Computed properties of TiWAl4 (F-43m)

TiWAl4 was derived from TiWCo4 (F-43m; itself made from TiCo2 by substitution) by replacing Co by Al.

Method
Structure relaxed by PBE in the program VASP. Relaxed separately: the machine-learned potential MACE-MPA-0.

Computing times, on virtual CPUs of a shared server
Method | k-points | One run
PBE (VASP) | 10×10×10 | 50 s on 1 CPU
r2SCAN (VASP) | 10×10×10 | 5 min on 1 CPU
MACE-MPA-0 | n/a | 5.2 s on 1 CPU
One run is the wall time to compute the 6-atom cell from scratch, at fixed geometry with those k-points, plus any analysis of its bands, orbitals and charges, which differs between methods.

The density of states is a broadened average over interpolated bands, and can be 20% or more from the value at the Fermi level itself.

Structure
The crystal is cubic (F-43m). Its primitive cell in extended XYZ format, in Å:
6
Lattice="0 3.5814 3.5814 3.5814 0 3.5814 3.5814 3.5814 0" pbc="T T T"
Ti 5.372 5.372 5.372
Al 4.476 4.476 2.687
Al 4.476 2.687 4.476
Al 2.687 2.687 2.687
Al 2.687 4.476 4.476
W 0 0 0

Properties
Method | Formation energy (eV/atom) | Volume per atom (Å³) | Bulk modulus (GPa) | Density of states within 0.4 eV of E_F (states/eV per atom)
PBE | −0.091 | 15.31 | n/a | 0.71
MACE-MPA-0 | −0.109 | 15.13 | 201 | n/a

It has no band gap in PBE, and the states at the Fermi level are mainly Ti d and W d. The force field EAM disagrees on the bulk modulus, giving 123 GPa.

Stability
At 0 K, MACE-MPA-0 finds no imaginary vibration in a supercell of 48 atoms.